Tetragonal Fe4CoNi15 from first principles

The starting structure is a calculated one from the Alexandria database (agm006033422).

r2SCAN: meta-GGA DFT (our DFT code), gave the structure
PBEsol: plane-wave DFT (our DFT code), relaxed for itself
SevenNet-0: machine-learned potential, relaxed for itself
HSE06: hybrid DFT (our DFT code), relaxed for itself

Computing times, on virtual CPUs of a shared AMD EPYC server
Method | k-points | One run
r2SCAN (our DFT code) | 8×8×2 | 50 s on 16 CPUs
r2SCAN (VASP) | 8×8×2 | not given
PBEsol (our DFT code) | 8×8×2 | 1.8 min on 4 CPUs
MS-PBEl (VASP) | 8×8×2 | not given
r2SCAN+rVV10 (our DFT code) | 8×8×2 | 2.9 min on 2 CPUs
HSE06 (our DFT code) | 8×8×2 | 2.8 min on 16 CPUs
SevenNet-0 | n/a | under 1 s on 1 CPU
One run is the wall time to compute the 20-atom cell from scratch, at fixed geometry with those k-points, plus any analysis of its bands, orbitals and charges, which differs between methods.

r2SCAN tends to overstate a metal's moments. HSE06 tends to make a metal's bands too wide and its moments too large, so a GGA is often nearer to measurement. The density of states is a broadened average over interpolated bands, and can be 20% or more from the value at the Fermi level itself. The spins were started parallel, and another order may lie lower.

Formation energy (eV/atom): r2SCAN gives −0.102, PBEsol gives −0.058, SevenNet-0 gives −0.022, HSE06 gives −0.228
Bulk modulus (GPa): PBEsol gives 225, SevenNet-0 gives 178
Density of states within 0.4 eV of E_F (states/eV per atom): r2SCAN gives 0.72, PBEsol gives 0.98, HSE06 gives 0.22
Shear modulus (GPa): PBEsol gives 109, SevenNet-0 gives 57

At 0 K, PBEsol finds no imaginary vibration at the zone centre.

data_Fe4CoNi15
_symmetry_space_group_name_H-M 'P4/mmm'
_symmetry_Int_Tables_number 123
_cell_length_a 3.504
_cell_length_b 3.504
_cell_length_c 17.583
_cell_angle_alpha 90
_cell_angle_beta 90
_cell_angle_gamma 90
loop_
_atom_site_label
_atom_site_fract_x
_atom_site_fract_y
_atom_site_fract_z
Fe1 0 0 0.1998
Fe2 0 0 0.3999
Co1 0 0 0
Ni1 0.5 0.5 0
Ni2 0 0.5 0.5
Ni3 0.5 0.5 0.1996
Ni4 0.5 0.5 0.3999
Ni5 0 0.5 0.0999
Ni6 0 0.5 0.2998